Relaxed structures: Rb2ClBr

Biaxial strain was applied to Rb2ClBr in the (001) plane. Positive strain is tensile. The atoms and the rest of the lattice relaxed, so that the only stress is the imposed one.

Rb2ClBr (P4/mmm), -1.5% biaxial strain in the (001) plane, relaxed in PBE (Quantum ESPRESSO):
{"group": "P4/mmm", "cell": {"a": 4.037, "c": 8.24}, "sites": [["Br", "1c", 0.5, 0.5, 0], ["Cl", "1d", 0.5, 0.5, 0.5], ["Rb", "2g", 0, 0, 0.2588]]}

Rb2ClBr (P4/mmm), +1.5% biaxial strain in the (001) plane, relaxed in PBE (Quantum ESPRESSO):
{"group": "P4/mmm", "cell": {"a": 4.16, "c": 8.175}, "sites": [["Br", "1c", 0.5, 0.5, 0], ["Cl", "1d", 0.5, 0.5, 0.5], ["Rb", "2g", 0, 0, 0.2581]]}

Rb2ClBr (P4/mmm), +3% biaxial strain in the (001) plane, relaxed in PBE (Quantum ESPRESSO):
{"group": "P4/mmm", "cell": {"a": 4.221, "c": 8.153}, "sites": [["Br", "1c", 0.5, 0.5, 0], ["Cl", "1d", 0.5, 0.5, 0.5], ["Rb", "2g", 0, 0, 0.2577]]}

Rb2ClBr (P4/mmm), +3% biaxial strain in the (001) plane, other dimensions held, relaxed in PBE (Quantum ESPRESSO):
{"group": "P4/mmm", "cell": {"a": 4.221, "c": 8.204}, "sites": [["Br", "1c", 0.5, 0.5, 0], ["Cl", "1d", 0.5, 0.5, 0.5], ["Rb", "2g", 0, 0, 0.2576]]}
